Monoclinic Cd4ZnSe5 from first principles

Cd4ZnSe5 was modelled from Cd4ZnS5 (Cm; itself made from CdS by substitution) by replacing S by Se.

PBEsol: plane-wave DFT (GPAW), gave the structure
HSE06@PBE: hybrid DFT (GPAW), at the PBEsol geometry
PET-OMAD-S: machine-learned potential, relaxed for itself

Computing times, on virtual CPUs of a shared server
Method | k-points | One run
PBEsol (GPAW) | 6×6×6 | 5.7 min on 8 CPUs
MS2 (VASP) | 6×6×6 | not given
HSE06@PBE (GPAW) | 4×4×4 | 19 min on 8 CPUs
PET-OMAD-S | n/a | under 1 s on 1 CPU
One run is the wall time to compute the 10-atom cell from scratch, at fixed geometry with those k-points, plus any analysis of its bands, orbitals and charges, which differs between methods.

The crystal is monoclinic (Cm). Its primitive cell in extended XYZ format, in Å:
10
Lattice="0 -4.2214 0 -7.0139 2.1107 -0.0069 -1.9217 2.1107 -9.0445" pbc="T T T"
Se -1.973 -2.111 -4.043
Se -8.145 2.111 -7.651
Se -5.757 2.111 -2.302
Se -5.168 0 -6.057
Se -2.564 0 -0.299
Zn -5.734 2.111 -7.241
Cd -8.889 0 -9.021
Cd -6.384 0 -3.725
Cd -3.201 -2.111 -1.724
Cd -2.603 0 -5.461

Property | Method and value
Band gap (eV) | PBEsol gives 0.56, HSE06@PBE gives 1.50
Formation energy (eV/atom) | PBEsol gives −0.580, PET-OMAD-S gives −0.581
Volume per atom (Å³) | PBEsol gives 26.77, PET-OMAD-S gives 26.88
Bulk modulus (GPa) | PET-OMAD-S gives 53
Harmonic-mean electron mass (m_e) | PBEsol gives 0.057

In PBEsol the gap is direct; the valence edge is mainly Se p; the conduction edge is mainly Cd s and Se s. Local-orbital PW91 in the program SIESTA disagrees on the volume per atom, giving 28.83 Å³.

A sample of this composition has been made, with a cell that fits P63mc (Kissinger et al., 2011).

At 0 K, PET-OMAD-S finds no imaginary vibration in a supercell of 80 atoms.